Relaxed structures: SnGeO2

In SnGeO2, every O atom was replaced by S or Se. Each began in the structure of SnGeO2, and the atoms and the lattice relaxed within its symmetry.

SnGeO2 (Cmc21), unstable to distortion according to a learned potential, relaxed in LDA (CP2K):
{"group": "Cmc2_1", "cell": {"a": 4.599, "b": 4.81, "c": 11.08}, "sites": [["Ge", "4a", 0, 0.0042, 0.5044], ["O", "4a", 0, 0.0919, 0.1719], ["O", "4a", 0, 0.3833, 0.5475], ["Sn", "4a", 0, 0.4797, 0.7347]]}

SnGeS2 (Cmc21), unstable to distortion according to a learned potential, relaxed in LDA (CP2K):
{"group": "Cmc2_1", "cell": {"a": 5.539, "b": 5.622, "c": 11.085}, "sites": [["Ge", "4a", 0, 0.0705, 0.998], ["S", "4a", 0, 0.1215, 0.2099], ["S", "4a", 0, 0.36, 0.5059], ["Sn", "4a", 0, 0.4107, 0.7446]]}

SnGeSe2 (Cmc21), relaxed in rev-vdW-DF2 (VASP):
{"group": "Cmc2_1", "cell": {"a": 5.866, "b": 5.906, "c": 11.926}, "sites": [["Ge", "4a", 0, 0.0256, 0.5039], ["Se", "4a", 0, 0.0137, 0.7238], ["Se", "4a", 0, 0.4754, 0.4853], ["Sn", "4a", 0, 0.4812, 0.2455]]}

SnGeSe2 (Cmc21), relaxed in LDA (CP2K):
{"group": "Cmc2_1", "cell": {"a": 5.737, "b": 5.763, "c": 11.612}, "sites": [["Ge", "4a", 0, 0.0255, 0.5021], ["Se", "4a", 0, 0.0116, 0.7258], ["Se", "4a", 0, 0.4816, 0.4857], ["Sn", "4a", 0, 0.4842, 0.2449]]}
